Computed properties of ZrW2AlC2 (P-6m2)

ZrW2AlC2 was built from ZrTi2AlC2 (P-6m2; itself made from Ti3AlC2 by substitution) by replacing Ti by W.

How was it computed?
VASP relaxed the cell in r2SCAN, with PBE PAW potentials (C, Al, Zr_sv, W_sv), a 520 eV cutoff, Gaussian smearing of 0.1 eV. A copy was also relaxed with the machine-learned potential PET-OMAD-S and LDA (GPAW).

Computing times, on virtual CPUs of a shared Intel Xeon server
Method | k-points | One run
r2SCAN (VASP) | 11×11×2 | not given
r2SCAN (GPAW) | 11×11×2 | 3 min on 8 CPUs
LDA (GPAW) | 11×11×2 | 4 min on 2 CPUs
rSCAN (VASP) | 11×11×2 | not given
PET-OMAD-S | n/a | under 1 s on 1 CPU
One run is the wall time to compute the 12-atom cell from scratch, at fixed geometry with those k-points, plus any analysis of its bands, orbitals and charges, which differs between methods.

The formation energy's elemental references include diamond-cubic C. The density of states is a broadened average over interpolated bands, and can be 20% or more from the value at the Fermi level itself.

What does the calculation predict?
Formation energy (eV/atom): r2SCAN gives −0.177, PET-OMAD-S gives −0.208, LDA gives −0.225
Volume per atom (Å³): r2SCAN gives 13.40, PET-OMAD-S gives 13.29, LDA gives 12.89
Bulk modulus (GPa): PET-OMAD-S gives 187
Density of states within 0.4 eV of E_F (states/eV per atom): r2SCAN gives 0.46, LDA gives 0.48

It has no band gap in r2SCAN, and the states at the Fermi level are mainly W d. Local-orbital vdW-DF2 in the program SIESTA disagrees on the volume per atom, giving 14.35 Å³.

What is known of its stability?
At 0 K, PET-OMAD-S finds no imaginary vibration in a supercell of 48 atoms.

Where are the atoms?
Hexagonal, P-6m2 (No. 187), with a = 3.109 Å, c = 19.207 Å
C 2h (1/3, 2/3, 0.1712), 2i (2/3, 1/3, 0.3029)
Al 1b (0, 0, 1/2), 1a (0, 0, 0)
W 2i (2/3, 1/3, 0.1121), 2g (0, 0, 0.2417)
Zr 2h (1/3, 2/3, 0.3753)